Relaxed structures: HfSn2S5Se

The amount of Sb in HfSn2S5Se was varied, by putting it in place of one S atom (site 1 of 5) in cells of 36 and 9 atoms. In each cell the atoms and the lattice relaxed.

HfSn2S5Se (P3m1), relaxed in PBE+D3(BJ) (GPAW):
{"group": "P3m1", "cell": {"a": 3.671, "c": 17.505}, "sites": [["Hf", "1b", "1/3", "2/3", 0.001], ["S", "1a", 0, 0, 0.2452], ["S", "1a", 0, 0, 0.9195], ["S", "1c", "2/3", "1/3", 0.0827], ["S", "1c", "2/3", "1/3", 0.4137], ["S", "1c", "2/3", "1/3", 0.7572], ["Se", "1a", 0, 0, 0.5791], ["Sn", "1b", "1/3", "2/3", 0.3293], ["Sn", "1b", "1/3", "2/3", 0.6726]]}

HfSn2S5Se (P3m1), relaxed in r2SCAN+rVV10 (VASP):
{"group": "P3m1", "cell": {"a": 3.676, "c": 17.945}, "sites": [["Hf", "1b", "1/3", "2/3", 0.0012], ["S", "1a", 0, 0, 0.2473], ["S", "1a", 0, 0, 0.9226], ["S", "1c", "2/3", "1/3", 0.0799], ["S", "1c", "2/3", "1/3", 0.41], ["S", "1c", "2/3", "1/3", 0.7547], ["Se", "1a", 0, 0, 0.5827], ["Sn", "1b", "1/3", "2/3", 0.3286], ["Sn", "1b", "1/3", "2/3", 0.673]]}

Sb substituting for S (site 1 of 5) in HfSn2S5Se (P3m1), 5% Sb, spin-polarized, relaxed in PBE+D3(BJ) (GPAW):
{"group": "P3m1", "cell": {"a": 7.372, "c": 17.453}, "sites": [["Hf", "1b", "1/3", "2/3", 0.0025], ["Hf", "3d", 0.3403, 0.1701, 0.999], ["S", "1a", 0, 0, 0.4107], ["S", "1a", 0, 0, 0.7568], ["S", "1c", "2/3", "1/3", 0.2426], ["S", "1c", "2/3", "1/3", 0.9181], ["S", "3d", 0.0006, 0.5003, 0.7568], ["S", "3d", 0.0009, 0.5005, 0.0826], ["S", "3d", 0.1656, 0.3313, 0.9206], ["S", "3d", 0.1678, 0.3357, 0.2429], ["S", "3d", 0.5028, 0.0056, 0.4124], ["Sb", "1a", 0, 0, 0.1112], ["Se", "1c", "2/3", "1/3", 0.5792], ["Se", "3d", 0.1666, 0.3331, 0.5787], ["Sn", "1b", "1/3", "2/3", 0.331], ["Sn", "1b", "1/3", "2/3", 0.6719], ["Sn", "3d", 0.3333, 0.1666, 0.6723], ["Sn", "3d", 0.334, 0.167, 0.3267]]}

Sb substituting for S (site 1 of 5) in HfSn2S5Se (P3m1), 20% Sb, relaxed in PBE+D3(BJ) (GPAW):
9
Lattice="3.6481 0 0 -1.824 3.1593 0 0 0 18.3032" pbc="T T T"
Sb 0 2.106 1.811
S 1.824 1.053 4.705
Sn 0 0 6.202
S 0 2.106 7.687
Se 1.824 1.053 10.608
Sn 0 0 12.252
S 0 2.106 13.744
S 1.824 1.053 16.575
Hf 0 0 17.932

Sb substituting for S (site 1 of 5) in HfSn2S5Se (P3m1), 20% Sb, relaxed in r2SCAN+rVV10 (VASP):
9
Lattice="3.661 0 0 -1.8305 3.1706 0 0 0 18.9138" pbc="T T T"
Sb 0 2.114 1.734
S 1.831 1.057 4.986
Sn 0 0 6.455
S 0 2.114 7.924
Se 1.831 1.057 11.04
Sn 0 0 12.663
S 0 2.114 14.138
S 1.831 1.057 17.15
Hf 0 0 18.48
